Relaxed structures: TbCoC

The amount of Y in TbCoC was varied, by putting it in place of one Tb atom in cells of 24 and 12 atoms. In each cell the atoms and the lattice relaxed.

TbCoC (P42/mmc), spin-polarized, relaxed in HSE06 (doubtful: the cells may be in different spin or electronic states, so their differences needn't come from the stated change):
{"group": "P4_2/mmc", "cell": {"a": 3.726, "c": 6.87}, "sites": [["C", "2c", 0, 0.5, 0], ["Co", "2b", 0.5, 0.5, 0], ["Tb", "2e", 0, 0, 0.25]]}

TbCoC (P42/mmc), spin-polarized, relaxed in HSE12s:
{"group": "P4_2/mmc", "cell": {"a": 3.789, "c": 6.844}, "sites": [["C", "2c", 0, 0.5, 0], ["Co", "2b", 0.5, 0.5, 0], ["Tb", "2e", 0, 0, 0.25]]}

Y substituting for Tb in TbCoC (P42/mmc), 25% Y, spin-polarized, relaxed in PBEsol:
{"group": "I-42m", "cell": {"a": 5.047, "c": 13.608}, "sites": [["C", "8i", 0.249, 0.249, 0.3742], ["Co", "8h", 0, 0.5, 0.126], ["Tb", "2b", 0, 0, 0.5], ["Tb", "4e", 0, 0, 0.2497], ["Y", "2a", 0, 0, 0]]}
